Computed properties of SnAl2O4 (Cmcm)

SnAl2O4 was modelled from MgAl2O4 (Cmcm) by replacing Mg by Sn.

Structure relaxed by PBEsol in the program VASP. Also run on that structure: G0W0@r2SCAN (VASP). Relaxed separately: the machine-learned potential SevenNet-l3i5+D3(BJ) and r2SCAN (VASP).

Computing times, on virtual CPUs of a shared Intel Xeon server
Method | k-points | One run
PBEsol (VASP) | 9×9×3 | 4 min on 1 CPU
r2SCAN (VASP) | 9×9×3 | 3.5 min on 8 CPUs
DD-r2SCANH (VASP) | 5×5×2 | 19 min on 16 CPUs
HSE06 (VASP) | 5×5×2 | 17 min on 16 CPUs
G0W0@r2SCAN (VASP) | 6×6×2 | 76 min on 16 CPUs
evGW0@r2SCAN (VASP) | 4×4×1 | 23 min on 16 CPUs
G0W0+BSE (VASP) | 10×10×3 | 67 min on 16 CPUs
SevenNet-l3i5+D3(BJ) | n/a | 1.3 s on 1 CPU
One run is the wall time to compute the 14-atom cell from scratch, at fixed geometry with those k-points, plus any analysis of its bands, orbitals and charges, which differs between methods. One run of DD-r2SCANH (VASP) leaves out the run for its permittivity. The time of a method with +BSE in its name includes its semilocal bands and screening, but not the run whose gap it borrows.

A machine-learned potential finds that this structure, once disturbed, distorts and gains at least 186 meV per atom. The G0W0@r2SCAN gap is rough, as its basis and k-mesh aren't fully converged.

Orthorhombic, Cmcm (No. 63), with a = 2.989 Å, b = 9.892 Å, c = 9.940 Å
O 4a (0, 0, 0), 4c (0, 0.584, 1/4), 8f (0, 0.258, 0.096)
Sn 4c (0, 0.093, 3/4)
Al 8f (0, 0.646, 0.070)

Al has 6 O at 1.88 to 2.19 Å; Sn has 8 O at 2.30 to 2.65 Å.

At 0 K, PBEsol finds it unstable against strain.

Property | PBEsol | G0W0@r2SCAN | SevenNet-l3i5+D3(BJ) | r2SCAN
Band gap (eV) | 1.74 | 2.92 | n/a | 1.96
Formation energy (eV/atom) | −2.324 | n/a | −2.293 | −2.425
Volume per atom (Å³) | 10.50 | n/a | 10.53 | 10.55
Harmonic-mean electron mass (m_e) | 0.538 | n/a | n/a | 0.539
Harmonic-mean hole mass (m_e) | 0.63 | n/a | n/a | 0.63
Mean electronic permittivity | 5.86 | n/a | n/a | n/a

In PBEsol the gap is indirect; the valence edge is mainly O p and Sn s; the conduction edge is mainly Sn p and O p. The self-consistent evGW0@r2SCAN in the program VASP gives a band gap of 3.07 eV. Excitons were added by the Bethe-Salpeter equation (G0W0+BSE, in VASP), on r2SCAN bands moved rigidly to the gap of G0W0@r2SCAN. In tests, such excitons' binding energies lay 10 to 90% above those of published calculations. The ions are held still. In a polar crystal their screening weakens the real binding, at times severalfold if it is well under 1 eV. The equation's k-mesh and limited bands can put its refractive index 5% off, or 10% near the absorption edge. Too narrow a borrowed gap puts the excitons too low by as much, and an index too high. In G0W0+BSE, the lowest direct exciton's binding energy is 0.37 eV, the lowest bright exciton's energy is 2.75 eV and the mean refractive index at 589 nm is 2.56. The binding energy counts from the smallest direct gap, and that exciton is bright.